Relaxed structures: Cd3Be2Se4Te

A uniaxial stress strained Cd3Be2Se4Te along [0001]. Positive strain is tensile. Indices refer to the conventional cell of the ordered crystal (R3m). The atoms and the rest of the lattice relaxed, so that the only stress is the imposed one.

Cd3Be2Se4Te (R3m), relaxed in HSE06:
{"group": "R3m", "cell": {"a": 4.099, "c": 51.913}, "sites": [["Be", "3a", 0, 0, 0.6079], ["Be", "3a", 0, 0, 0.9958], ["Cd", "3a", 0, 0, 0.2019], ["Cd", "3a", 0, 0, 0.3921], ["Cd", "3a", 0, 0, 0.7972], ["Se", "3a", 0, 0, 0.1518], ["Se", "3a", 0, 0, 0.3414], ["Se", "3a", 0, 0, 0.7468], ["Se", "3a", 0, 0, 0.9534], ["Te", "3a", 0, 0, 0.5616]]}

Cd3Be2Se4Te (R3m), +1% uniaxial strain along [0001], relaxed in HSE06:
{"group": "R3m", "cell": {"a": 4.085, "c": 52.431}, "sites": [["Be", "3a", 0, 0, 0.6079], ["Be", "3a", 0, 0, 0.9957], ["Cd", "3a", 0, 0, 0.2018], ["Cd", "3a", 0, 0, 0.392], ["Cd", "3a", 0, 0, 0.7971], ["Se", "3a", 0, 0, 0.152], ["Se", "3a", 0, 0, 0.3415], ["Se", "3a", 0, 0, 0.7469], ["Se", "3a", 0, 0, 0.9535], ["Te", "3a", 0, 0, 0.5618]]}

Cd3Be2Se4Te (R3m), +1% uniaxial strain along [0001], relaxed in PBEsol:
{"group": "R3m", "cell": {"a": 4.048, "c": 52.05}, "sites": [["Be", "3a", 0, 0, 0.608], ["Be", "3a", 0, 0, 0.9961], ["Cd", "3a", 0, 0, 0.2015], ["Cd", "3a", 0, 0, 0.3919], ["Cd", "3a", 0, 0, 0.7969], ["Se", "3a", 0, 0, 0.1519], ["Se", "3a", 0, 0, 0.3415], ["Se", "3a", 0, 0, 0.7469], ["Se", "3a", 0, 0, 0.9535], ["Te", "3a", 0, 0, 0.5617]]}

Cd3Be2Se4Te (R3m), +1% uniaxial strain along [0001], relaxed in r2SCAN:
{"group": "R3m", "cell": {"a": 4.085, "c": 52.503}, "sites": [["Be", "3a", 0, 0, 0.0042], ["Be", "3a", 0, 0, 0.3922], ["Cd", "3a", 0, 0, 0.203], ["Cd", "3a", 0, 0, 0.608], ["Cd", "3a", 0, 0, 0.7985], ["Se", "3a", 0, 0, 0.0464], ["Se", "3a", 0, 0, 0.253], ["Se", "3a", 0, 0, 0.6583], ["Se", "3a", 0, 0, 0.8481], ["Te", "3a", 0, 0, 0.4384]]}

Cd3Be2Se4Te (R3m), +2% uniaxial strain along [0001], relaxed in HSE06:
{"group": "R3m", "cell": {"a": 4.072, "c": 52.95}, "sites": [["Be", "3a", 0, 0, 0.6078], ["Be", "3a", 0, 0, 0.9956], ["Cd", "3a", 0, 0, 0.2017], ["Cd", "3a", 0, 0, 0.3918], ["Cd", "3a", 0, 0, 0.7969], ["Se", "3a", 0, 0, 0.1521], ["Se", "3a", 0, 0, 0.3416], ["Se", "3a", 0, 0, 0.7471], ["Se", "3a", 0, 0, 0.9536], ["Te", "3a", 0, 0, 0.5619]]}

Cd3Be2Se4Te (R3m), +2% uniaxial strain along [0001], relaxed in PBEsol:
{"group": "R3m", "cell": {"a": 4.033, "c": 52.565}, "sites": [["Be", "3a", 0, 0, 0.004], ["Be", "3a", 0, 0, 0.392], ["Cd", "3a", 0, 0, 0.2032], ["Cd", "3a", 0, 0, 0.6083], ["Cd", "3a", 0, 0, 0.7986], ["Se", "3a", 0, 0, 0.0464], ["Se", "3a", 0, 0, 0.2529], ["Se", "3a", 0, 0, 0.6584], ["Se", "3a", 0, 0, 0.8479], ["Te", "3a", 0, 0, 0.4381]]}

Cd3Be2Se4Te (R3m), +2% uniaxial strain along [0001], relaxed in r2SCAN:
{"group": "R3m", "cell": {"a": 4.072, "c": 53.023}, "sites": [["Be", "3a", 0, 0, 0.6077], ["Be", "3a", 0, 0, 0.9957], ["Cd", "3a", 0, 0, 0.2015], ["Cd", "3a", 0, 0, 0.3918], ["Cd", "3a", 0, 0, 0.7969], ["Se", "3a", 0, 0, 0.1521], ["Se", "3a", 0, 0, 0.3418], ["Se", "3a", 0, 0, 0.7471], ["Se", "3a", 0, 0, 0.9537], ["Te", "3a", 0, 0, 0.5618]]}

Cd3Be2Se4Te (R3m), +3% uniaxial strain along [0001], relaxed in HSE06:
{"group": "R3m", "cell": {"a": 4.06, "c": 53.469}, "sites": [["Be", "3a", 0, 0, 0.0045], ["Be", "3a", 0, 0, 0.3923], ["Cd", "3a", 0, 0, 0.2032], ["Cd", "3a", 0, 0, 0.6083], ["Cd", "3a", 0, 0, 0.7984], ["Se", "3a", 0, 0, 0.0463], ["Se", "3a", 0, 0, 0.2528], ["Se", "3a", 0, 0, 0.6583], ["Se", "3a", 0, 0, 0.8478], ["Te", "3a", 0, 0, 0.438]]}

Cd3Be2Se4Te (R3m), +3% uniaxial strain along [0001], relaxed in PBEsol:
{"group": "R3m", "cell": {"a": 4.02, "c": 53.081}, "sites": [["Be", "3a", 0, 0, 0.6079], ["Be", "3a", 0, 0, 0.9959], ["Cd", "3a", 0, 0, 0.2012], ["Cd", "3a", 0, 0, 0.3916], ["Cd", "3a", 0, 0, 0.7966], ["Se", "3a", 0, 0, 0.1522], ["Se", "3a", 0, 0, 0.3417], ["Se", "3a", 0, 0, 0.7472], ["Se", "3a", 0, 0, 0.9537], ["Te", "3a", 0, 0, 0.562]]}

Cd3Be2Se4Te (R3m), +3% uniaxial strain along [0001], relaxed in r2SCAN:
{"group": "R3m", "cell": {"a": 4.059, "c": 53.543}, "sites": [["Be", "3a", 0, 0, 0.6076], ["Be", "3a", 0, 0, 0.9956], ["Cd", "3a", 0, 0, 0.2014], ["Cd", "3a", 0, 0, 0.3917], ["Cd", "3a", 0, 0, 0.7967], ["Se", "3a", 0, 0, 0.1522], ["Se", "3a", 0, 0, 0.3418], ["Se", "3a", 0, 0, 0.7472], ["Se", "3a", 0, 0, 0.9538], ["Te", "3a", 0, 0, 0.5619]]}

Cd3Be2Se4Te (R3m), +3% uniaxial strain along [0001], other dimensions held, relaxed in HSE06:
{"group": "R3m", "cell": {"a": 4.099, "c": 53.469}, "sites": [["Be", "3a", 0, 0, 0.6076], ["Be", "3a", 0, 0, 0.9955], ["Cd", "3a", 0, 0, 0.2017], ["Cd", "3a", 0, 0, 0.3919], ["Cd", "3a", 0, 0, 0.797], ["Se", "3a", 0, 0, 0.1521], ["Se", "3a", 0, 0, 0.3417], ["Se", "3a", 0, 0, 0.7471], ["Se", "3a", 0, 0, 0.9536], ["Te", "3a", 0, 0, 0.5617]]}

Cd3Be2Se4Te (R3m), +3% uniaxial strain along [0001], other dimensions held, relaxed in PBEsol:
{"group": "R3m", "cell": {"a": 4.062, "c": 53.081}, "sites": [["Be", "3a", 0, 0, 0.0041], ["Be", "3a", 0, 0, 0.3922], ["Cd", "3a", 0, 0, 0.2031], ["Cd", "3a", 0, 0, 0.6081], ["Cd", "3a", 0, 0, 0.7987], ["Se", "3a", 0, 0, 0.0464], ["Se", "3a", 0, 0, 0.2529], ["Se", "3a", 0, 0, 0.6582], ["Se", "3a", 0, 0, 0.848], ["Te", "3a", 0, 0, 0.4383]]}

Cd3Be2Se4Te (R3m), +3% uniaxial strain along [0001], other dimensions held, relaxed in r2SCAN:
{"group": "R3m", "cell": {"a": 4.099, "c": 53.543}, "sites": [["Be", "3a", 0, 0, 0.6075], ["Be", "3a", 0, 0, 0.9956], ["Cd", "3a", 0, 0, 0.2015], ["Cd", "3a", 0, 0, 0.392], ["Cd", "3a", 0, 0, 0.7969], ["Se", "3a", 0, 0, 0.1521], ["Se", "3a", 0, 0, 0.3419], ["Se", "3a", 0, 0, 0.7472], ["Se", "3a", 0, 0, 0.9537], ["Te", "3a", 0, 0, 0.5616]]}
